Relaxed structures: Cd3Sn2MgO6

Hydrostatic pressure was applied to Cd3Sn2MgO6. The atoms and the lattice relaxed at each pressure.

Cd3Sn2MgO6 (P4mm), at 1.5 GPa, relaxed in rVV10:
{"group": "P4mm", "cell": {"a": 4.11, "c": 11.371}, "sites": [["Cd", "1a", 0, 0, 0.0517], ["Cd", "1a", 0, 0, 0.7503], ["Cd", "1b", 0.5, 0.5, 0.9101], ["Mg", "1b", 0.5, 0.5, 0.6446], ["O", "2c", 0, 0.5, 0.3353], ["O", "2c", 0, 0.5, 0.6694], ["O", "2c", 0, 0.5, 0.9782], ["Sn", "1a", 0, 0, 0.4357], ["Sn", "1b", 0.5, 0.5, 0.2417]]}

Cd3Sn2MgO6 (P4mm), at 3 GPa, relaxed in rVV10:
{"group": "P4mm", "cell": {"a": 4.088, "c": 11.074}, "sites": [["Cd", "1a", 0, 0, 0.0569], ["Cd", "1a", 0, 0, 0.7542], ["Cd", "1b", 0.5, 0.5, 0.9074], ["Mg", "1b", 0.5, 0.5, 0.6406], ["O", "2c", 0, 0.5, 0.335], ["O", "2c", 0, 0.5, 0.6675], ["O", "2c", 0, 0.5, 0.9788], ["Sn", "1a", 0, 0, 0.439], ["Sn", "1b", 0.5, 0.5, 0.2391]]}

Cd3Sn2MgO6 (P4mm), at 6 GPa, relaxed in rVV10 (doubtful):
{"group": "P4mm", "cell": {"a": 4.053, "c": 10.657}, "sites": [["Cd", "1a", 0, 0, 0.065], ["Cd", "1a", 0, 0, 0.7604], ["Cd", "1b", 0.5, 0.5, 0.9031], ["Mg", "1b", 0.5, 0.5, 0.6344], ["O", "2c", 0, 0.5, 0.3345], ["O", "2c", 0, 0.5, 0.6647], ["O", "2c", 0, 0.5, 0.9798], ["Sn", "1a", 0, 0, 0.4437], ["Sn", "1b", 0.5, 0.5, 0.2353]]}
